PtLi8 (I4/mmm)

This crystal was derived from PtPd8 (I4/mmm) by replacing Pd by Li.

How was it computed?
We optimised the atoms and lattice with plane-wave r2SCAN in VASP, keeping the symmetry. For comparison we relaxed it with PBEsol (GPAW), the machine-learned potential PET-OMAD-S and SOGGA11 (VASP).

Computing times, on virtual CPUs of a shared Intel Xeon server
Method | k-points | One run
r2SCAN (VASP) | 8×8×8 | not given
PBEsol (GPAW) | 8×8×8 | 1.7 min on 2 CPUs
SOGGA11 (VASP) | 8×8×8 | not given
PET-OMAD-S | n/a | under 1 s on 1 CPU
One run is the wall time to compute the 9-atom cell from scratch, at fixed geometry with those k-points, plus any analysis of its bands, orbitals and charges, which differs between methods.

SOGGA11 is a GGA of the Minnesota family, which keeps the gradient expansion to second order and was otherwise fitted to molecules. The density of states is a broadened average over interpolated bands, and can be 20% or more from the value at the Fermi level itself.

Where are the atoms?
The crystal is tetragonal (I4/mmm). Its primitive cell in extended XYZ format, in Å:
9
Lattice="-4.3266 4.3266 2.0328 4.3266 -4.3266 2.0328 4.3266 4.3266 -2.0328" pbc="T T T"
Li 3.034 3.034 0
Li 1.292 1.292 2.033
Li 1.292 -1.292 2.033
Li -1.292 1.292 2.033
Li 2.695 0 0
Li 5.958 0 0
Li 0 2.695 0
Li 0 5.958 0
Pt 0 0 0

What does the calculation predict?
Formation energy (eV/atom): r2SCAN gives −0.193, PBEsol gives −0.150, PET-OMAD-S gives −0.164, SOGGA11 gives −0.277
Volume per atom (Å³): r2SCAN gives 16.91, PBEsol gives 16.97, PET-OMAD-S gives 16.69, SOGGA11 gives 14.65
Bulk modulus (GPa): PET-OMAD-S gives 21
Density of states at E_F (states/eV per atom): r2SCAN gives 0.37, PBEsol gives 0.40, SOGGA11 gives 0.42

It has no band gap in r2SCAN, and the states at the Fermi level are mainly Pt p and Pt d.

What is known of its stability?
At 0 K, PET-OMAD-S finds no imaginary vibration in a supercell of 72 atoms.